Crystal record: ZrAuAl2 (Cmcm)

The starting structure is a calculated one from the Alexandria database (agm002248493).

How was it computed?
We optimised the atoms and lattice with plane-wave r2SCAN in our DFT code, keeping the symmetry. We then ran the hybrid HSE06 (our DFT code) on the result. For comparison we relaxed it with PBEsol (our DFT code) and the machine-learned potential PET-OMat-S.

Computing times, on virtual CPUs of a shared AMD EPYC server
Method | k-points | One run
r2SCAN (our DFT code) | 10×10×6 | 61 s on 1 CPU
r2SCAN (VASP) | 10×10×6 | not given
PBEsol (our DFT code) | 10×10×6 | 44 s on 1 CPU
r2SCAN+SOC (our DFT code) | 10×10×6 | 1.7 min on 2 CPUs
rMS-RPBEl (VASP) | 10×10×6 | not given
HSE06 (our DFT code) | 10×10×6 | 53 s on 8 CPUs
HISS (our DFT code) | 10×10×6 | 56 s on 8 CPUs
PET-OMat-S | n/a | under 1 s on 1 CPU
One run is the wall time to compute the 8-atom cell from scratch, at fixed geometry with those k-points, plus any analysis of its bands, orbitals and charges, which differs between methods.

HSE06 tends to make a metal's bands too wide and its moments too large, so a GGA is often nearer to measurement. The density of states is a broadened average over interpolated bands, and can be 20% or more from the value at the Fermi level itself.

Where are the atoms?
{"space_group": "Cmcm (No. 63)", "abc_angstrom": [4.106, 10.282, 6.73], "angles": [90, 90, 90], "sites": [["Al", "8f", 0, 0.6216, 0.0559], ["Zr", "4c", 0, 0.0635, 0.75], ["Au", "4c", 0, 0.2248, 0.25]]}

What does the calculation predict?
Property | r2SCAN | HSE06 | PBEsol | PET-OMat-S
Formation energy (eV/atom) | −0.592 | n/a | −0.566 | −0.561
Volume per atom (Å³) | 17.76 | n/a | 17.50 | 18.02
Bulk modulus (GPa) | n/a | n/a | 131 | 118
Density of states at E_F (states/eV per atom) | 0.56 | 0.48 | 0.64 | n/a
Shear modulus (GPa) | n/a | n/a | 52 | 52
Debye temperature from elasticity (K) | n/a | n/a | 327 | 325
Highest phonon at Γ (cm⁻¹) | n/a | n/a | 374 | 363

It has no band gap in r2SCAN. It has none in HSE06 or HISS either. The force field EAM has no result, as it relaxes the parent to another structure.

What is known of its stability?
At 0 K, PBEsol finds no imaginary vibration at the zone centre, though PET-OMat-S finds it unstable, with imaginary vibration in a supercell of 64 atoms (down to 51i cm⁻¹).